Relaxed structures: Tl2O

In a sheet of Tl2O, every Tl atom was replaced by K, In or Cs. Each began in the structure of Tl2O, and the atoms and the in-plane lattice relaxed within its symmetry.

A sheet of Tl2O, relaxed in r2SCAN+rVV10 (VASP):
3
Lattice="3.488 0 0 -1.744 3.0207 0 0 0 16.0218" pbc="T T F"
Tl 0 2.014 6.484
O 1.744 1.007 8.012
Tl 0 0 9.541

A sheet of Tl2O, relaxed in optB88-vdW (SIESTA):
3
Lattice="3.611 0 0 -1.8055 3.1272 0 0 0 16.0218" pbc="T T F"
Tl 0 2.085 6.483
O 1.805 1.042 8.012
Tl 0 0 9.541

A sheet of K2O, relaxed in r2SCAN (VASP):
3
Lattice="4.1109 0 0 -2.0554 3.5601 0 0 0 15.9135" pbc="T T F"
K 0 2.373 6.823
O 2.055 1.187 7.957
K 0 0 9.09

A sheet of K2O, relaxed in PBEsol (VASP):
3
Lattice="4.0642 0 0 -2.0321 3.5197 0 0 0 15.9135" pbc="T T F"
K 0 2.346 6.813
O 2.032 1.173 7.957
K 0 0 9.1

A sheet of K2O, relaxed in WC (GPAW):
3
Lattice="4.0598 0 0 -2.0299 3.5159 0 0 0 15.9135" pbc="T T F"
K 0 2.344 6.819
O 2.03 1.172 7.957
K 0 0 9.094

A sheet of K2O, relaxed in r2SCAN+rVV10 (VASP):
3
Lattice="4.0871 0 0 -2.0436 3.5395 0 0 0 15.9135" pbc="T T F"
K 0 2.36 6.816
O 2.044 1.18 7.957
K 0 0 9.097

A sheet of K2O, relaxed in optB88-vdW (SIESTA):
3
Lattice="4.0645 0 0 -2.0323 3.52 0 0 0 15.9135" pbc="T T F"
K 0 2.347 6.78
O 2.032 1.173 7.957
K 0 0 9.134

A sheet of In2O, relaxed in r2SCAN (VASP):
3
Lattice="3.1852 0 0 -1.5926 2.7584 0 0 0 16.0285" pbc="T T F"
In 0 1.839 6.442
O 1.593 0.919 8.014
In 0 0 9.586

A sheet of In2O, relaxed in PBEsol (VASP):
3
Lattice="3.1715 0 0 -1.5857 2.7466 0 0 0 16.0285" pbc="T T F"
In 0 1.831 6.448
O 1.586 0.916 8.014
In 0 0 9.581

A sheet of In2O, relaxed in r2SCAN+rVV10 (VASP):
3
Lattice="3.1631 0 0 -1.5815 2.7393 0 0 0 16.0285" pbc="T T F"
In 0 1.826 6.439
O 1.582 0.913 8.014
In 0 0 9.589

A sheet of In2O, relaxed in optB88-vdW (SIESTA):
3
Lattice="3.3639 0 0 -1.682 2.9133 0 0 0 16.0285" pbc="T T F"
In 0 1.942 6.457
O 1.682 0.971 8.014
In 0 0 9.571

A sheet of Cs2O, relaxed in r2SCAN (VASP):
3
Lattice="4.1943 0 0 -2.0972 3.6324 0 0 0 16.261" pbc="T T F"
Cs 0 2.422 6.609
O 2.097 1.211 8.131
Cs 0 0 9.652

A sheet of Cs2O, relaxed in WC (GPAW):
3
Lattice="4.1398 0 0 -2.0699 3.5852 0 0 0 16.261" pbc="T T F"
Cs 0 2.39 6.626
O 2.07 1.195 8.131
Cs 0 0 9.635

A sheet of Cs2O, relaxed in r2SCAN+rVV10 (VASP):
3
Lattice="4.1338 0 0 -2.0669 3.5799 0 0 0 16.261" pbc="T T F"
Cs 0 2.387 6.593
O 2.067 1.193 8.131
Cs 0 0 9.668

A sheet of Cs2O, relaxed in optB88-vdW (SIESTA):
3
Lattice="4.1293 0 0 -2.0646 3.5761 0 0 0 16.261" pbc="T T F"
Cs 0 2.384 6.582
O 2.065 1.192 8.131
Cs 0 0 9.679

A sheet of K2O, held on the lattice of Tl2O, relaxed in r2SCAN (VASP):
3
Lattice="3.5228 0 0 -1.7614 3.0509 0 0 0 16.0218" pbc="T T F"
K 0 2.034 6.611
O 1.761 1.017 8.012
K 0 0 9.414

A sheet of K2O, held on the lattice of Tl2O, relaxed in PBEsol (VASP):
3
Lattice="3.4702 0 0 -1.7351 3.0053 0 0 0 16.0218" pbc="T T F"
K 0 2.004 6.606
O 1.735 1.002 8.012
K 0 0 9.418

A sheet of K2O, held on the lattice of Tl2O, relaxed in WC (GPAW):
3
Lattice="3.4589 0 0 -1.7295 2.9955 0 0 0 16.0218" pbc="T T F"
K 0 1.997 6.613
O 1.729 0.999 8.012
K 0 0 9.412

A sheet of K2O, held on the lattice of Tl2O, relaxed in r2SCAN+rVV10 (VASP):
3
Lattice="3.4885 0 0 -1.7442 3.0211 0 0 0 16.0218" pbc="T T F"
K 0 2.014 6.597
O 1.744 1.007 8.012
K 0 0 9.428

A sheet of K2O, held on the lattice of Tl2O, relaxed in optB88-vdW (SIESTA):
3
Lattice="3.611 0 0 -1.8055 3.1272 0 0 0 16.0218" pbc="T T F"
K 0 2.085 6.654
O 1.806 1.042 8.012
K 0 0 9.37
